Relaxed structures: Zr7CN6

One point defect at a time was put into Zr7CN6: Zr vacancy (site 1 of 4); Zr vacancy (site 3 of 4). The perfect cell has 42 atoms. Its lattice was held, and the atoms relaxed.

Zr7CN6 (C2/m), relaxed in r2SCAN:
{"group": "C2/m", "cell": {"a": 5.645, "b": 3.259, "c": 18.673, "beta": 95.78}, "sites": [["C", "2d", 0, 0.5, 0.5], ["N", "4i", 0.0711, 0, 0.2133], ["N", "4i", 0.1432, 0.5, 0.9296], ["N", "4i", 0.2154, 0, 0.6464], ["Zr", "2a", 0, 0, 0], ["Zr", "4i", 0.072, 0.5, 0.7165], ["Zr", "4i", 0.1429, 0, 0.4287], ["Zr", "4i", 0.2141, 0.5, 0.1423]]}

Zr7CN6 (C2/m), relaxed in PBEsol:
{"group": "C2/m", "cell": {"a": 5.603, "b": 3.235, "c": 18.529, "beta": 95.79}, "sites": [["C", "2d", 0, 0.5, 0.5], ["N", "4i", 0.0711, 0, 0.2132], ["N", "4i", 0.1431, 0.5, 0.9295], ["N", "4i", 0.2153, 0, 0.646], ["Zr", "2a", 0, 0, 0], ["Zr", "4i", 0.072, 0.5, 0.7164], ["Zr", "4i", 0.1428, 0, 0.4283], ["Zr", "4i", 0.2141, 0.5, 0.1423]]}

A neutral Zr vacancy (site 1 of 4) in Zr7CN6 (C2/m), 42-atom cell, relaxed in r2SCAN:
41
Lattice="0 5.6453 0 -4.889 2.8226 0 -1.6297 0.9409 18.578" pbc="T T T"
N -3.259 1.882 1.306
N -4.889 4.704 1.306
N -1.631 4.705 1.306
Zr -1.629 0.941 2.631
Zr -3.259 3.763 2.631
Zr -4.888 6.586 2.659
N -4.889 2.826 3.963
N -1.633 2.821 3.963
N -3.256 5.643 3.962
Zr -3.258 1.883 5.268
Zr -4.889 4.703 5.268
Zr -1.632 4.706 5.262
N -3.255 3.766 6.577
N -4.892 6.588 6.575
N -1.63 6.582 6.577
Zr -4.885 2.825 7.983
Zr -1.63 2.818 7.983
Zr -3.26 5.646 7.983
C -3.258 1.881 9.306
C -4.888 4.704 9.306
C -1.629 4.704 9.298
Zr -3.228 3.78 10.654
Zr -4.919 6.603 10.652
Zr -1.629 6.551 10.654
N -1.63 2.691 11.98
N -4.775 2.888 11.98
N -3.372 5.71 11.982
Zr -3.259 1.882 13.274
Zr -4.889 4.704 13.274
N -1.63 1.047 14.676
N -3.351 3.711 14.676
N -4.799 6.534 14.674
Zr -1.631 2.883 15.903
Zr -3.208 5.616 15.906
Zr -4.942 8.439 15.903
N -3.26 1.883 17.233
N -4.891 4.704 17.233
N -1.629 4.704 17.251
Zr -3.244 3.773 18.558
Zr -4.907 6.597 18.558
Zr -1.63 6.568 18.558

A neutral Zr vacancy (site 1 of 4) in Zr7CN6 (C2/m), 42-atom cell, relaxed in PBEsol:
41
Lattice="0 5.603 0 -4.8523 2.8015 0 -1.6174 0.9338 18.4347" pbc="T T T"
N -3.235 1.868 1.297
N -4.852 4.669 1.297
N -1.618 4.67 1.296
Zr -1.617 0.934 2.612
Zr -3.235 3.735 2.612
Zr -4.852 6.537 2.632
N -4.852 2.804 3.931
N -1.62 2.8 3.931
N -3.233 5.602 3.93
Zr -3.233 1.869 5.23
Zr -4.852 4.667 5.23
Zr -1.619 4.67 5.225
N -3.231 3.738 6.533
N -4.855 6.539 6.532
N -1.617 6.532 6.533
Zr -4.848 2.804 7.915
Zr -1.618 2.796 7.915
Zr -3.236 5.604 7.915
C -3.234 1.867 9.235
C -4.852 4.668 9.235
C -1.617 4.669 9.225
Zr -3.204 3.752 10.578
Zr -1.617 6.501 10.578
Zr -4.882 6.554 10.577
N -1.617 2.688 11.884
N -4.754 2.858 11.884
N -3.331 5.659 11.886
Zr -3.235 1.868 13.177
Zr -4.852 4.669 13.177
N -1.618 1.026 14.555
N -3.315 3.69 14.555
N -4.774 6.492 14.553
Zr -1.619 2.859 15.78
Zr -3.186 5.575 15.781
Zr -4.903 8.377 15.78
N -3.236 1.869 17.099
N -4.854 4.669 17.099
N -1.617 4.669 17.121
Zr -3.223 3.742 18.415
Zr -4.866 6.545 18.415
Zr -1.618 6.523 18.415

A neutral Zr vacancy (site 3 of 4) in Zr7CN6 (C2/m), 42-atom cell, relaxed in r2SCAN:
41
Lattice="0 5.6453 0 -4.889 2.8226 0 -1.6297 0.9409 18.578" pbc="T T T"
Zr -4.83 2.854 0.056
Zr -1.686 2.855 0.056
Zr -3.257 5.579 0.056
N -4.958 4.744 1.278
N -1.558 4.746 1.275
N -3.259 7.444 1.275
Zr -4.887 6.588 2.623
Zr -1.63 6.584 2.623
N -1.559 2.782 4.005
N -3.259 5.731 4.007
N -4.963 8.425 4.007
Zr -3.261 1.935 5.217
Zr -4.844 4.679 5.217
Zr -1.677 4.68 5.217
N -4.889 6.588 6.536
N -1.631 6.586 6.536
N -3.258 3.763 6.568
Zr -4.884 2.825 7.951
Zr -1.635 2.826 7.95
Zr -3.259 5.64 7.951
C -3.259 1.884 9.278
C -4.887 4.704 9.278
C -1.632 4.703 9.278
Zr -3.259 3.763 10.615
Zr -4.889 6.587 10.606
Zr -1.631 6.585 10.606
N -4.889 2.822 12.006
N -1.631 2.824 12.007
N -3.259 5.645 12.006
Zr -4.889 4.705 13.306
Zr -1.628 4.705 13.326
Zr -3.26 7.525 13.326
N -3.258 3.763 14.629
N -4.889 6.587 14.629
N -1.63 6.586 14.629
Zr -4.89 2.837 15.952
Zr -1.617 2.815 15.951
Zr -3.272 5.639 15.952
N -4.889 4.705 17.266
N -1.629 4.704 17.294
N -3.259 7.526 17.294

A neutral Zr vacancy (site 3 of 4) in Zr7CN6 (C2/m), 42-atom cell, relaxed in PBEsol:
41
Lattice="0 5.603 0 -4.8523 2.8015 0 -1.6174 0.9338 18.4347" pbc="T T T"
Zr -4.799 2.831 0.052
Zr -1.669 2.831 0.052
Zr -3.233 5.542 0.052
N -4.913 4.704 1.274
N -1.555 4.705 1.271
N -3.235 7.398 1.271
Zr -4.851 6.538 2.607
Zr -1.618 6.535 2.607
N -1.555 2.766 3.966
N -3.235 5.678 3.968
N -4.917 8.367 3.968
Zr -3.236 1.92 5.18
Zr -4.808 4.644 5.18
Zr -1.663 4.644 5.18
N -3.234 3.735 6.525
N -4.853 6.538 6.493
N -1.619 6.536 6.493
Zr -4.849 2.804 7.882
Zr -1.622 2.804 7.882
Zr -3.235 5.599 7.882
C -3.235 1.87 9.207
C -4.851 4.668 9.206
C -1.619 4.668 9.207
Zr -3.234 3.735 10.54
Zr -4.852 6.538 10.532
Zr -1.618 6.536 10.532
N -1.619 2.802 11.907
N -3.234 5.603 11.907
N -4.852 8.404 11.907
Zr -4.853 4.669 13.204
Zr -1.616 4.67 13.219
Zr -3.235 7.469 13.219
N -3.234 3.735 14.517
N -4.852 6.538 14.517
N -1.618 6.536 14.517
Zr -4.853 2.811 15.829
Zr -1.608 2.796 15.829
Zr -3.244 5.599 15.829
N -4.852 4.669 17.131
N -3.235 1.867 17.161
N -1.617 4.669 17.161
